Tetragonal TmFe4Al8 from first principles

The starting structure is Materials Project mp-1104873.

VASP relaxed the atoms and the lattice in PBE, with PBE PAW potentials (Al, Fe_pv, Tm_3), a 520 eV cutoff, Gaussian smearing of 0.1 eV and 6×6×6 k-points along the computed cell's own vectors. The spins are collinear and spin–orbit coupling is left out, so no moment has an orbital part. An atom's moment is the part within a sphere round it, so the atoms' moments needn't add up to the cell's. In a test, such moments on V to Ni lay typically 0.2 to 0.4 μB from measured ordered moments. In a test, a search of spin orders like the one below ended with antiparallel spins for three in four known antiferromagnets, and with parallel ones for seven in eight ferromagnets.

Computing times, on virtual CPUs of a shared server
Method | k-points | Work | Runs | Total CPU time
PBE (VASP) | 6×6×6 | 1 cell of 13 atoms, relaxed | 6 | 3.2 h
A total includes any relaxation, mostly from another method's geometry, and further runs for band edges, spin states, other properties or references, whose cells and meshes can differ.

The 4f electrons of Tm are frozen in the core, as in Tm³⁺, so no computed moment includes theirs. By Hund's rules the free ion has 7 μB, from spin and orbit together, and a crystal's field can lower that. The PBE formation energy is against the pure elements, each relaxed by the same method, and has no fitted corrections. In a test on known compounds, such values lay typically 0.05 eV per atom from measured enthalpies, and over 0.18 in one case of ten. It doesn't show whether the crystal is stable against other compounds.

The crystal is tetragonal (I4/mmm). Its 13-atom cell in POSCAR format:
TmFe4Al8
1.0
-4.3344 4.3344 2.5071
4.3344 -4.3344 2.5071
4.3344 4.3344 -2.5071
Al Fe Tm
8 4 1
Direct
0.3397 0 0.3397
0.6603 0 0.6603
0 0.6603 0.6603
0 0.3397 0.3397
0.28 0.5 0.78
0.72 0.5 0.22
0.5 0.72 0.22
0.5 0.28 0.78
0 0 0.5
0.5 0.5 0.5
0 0.5 0
0.5 0 0
0 0 0

Spin moments in μB, without the 4f electrons of Tm, in the same order of atoms:
PBE: −0.02 −0.02 −0.02 −0.02 −0.02 −0.02 −0.02 −0.02 1.45 1.45 1.45 1.45 −0.13

Net spin moment of the 13-atom cell, without the 4f electrons of Tm: PBE gives 5.26 μB
Formation energy: PBE gives −0.429 eV/atom
Volume: PBE gives 14.49 Å³ per atom

In PBE the state given has parallel spins, and no gap or one of under 0.1 eV. Its spins started with sizes of 3 μB on Fe. The crystal was first relaxed from a start with parallel spins, and two other patterns of signs were then tried at that geometry. The first state is the one given. The nearest other had antiparallel spins that cancel, and lay 4 meV per atom of Fe above it. So small a difference leaves the true order open. The relaxation kept the symmetry of the atoms and their starting spins. Any distortions of under 0.02 Å were then averaged out.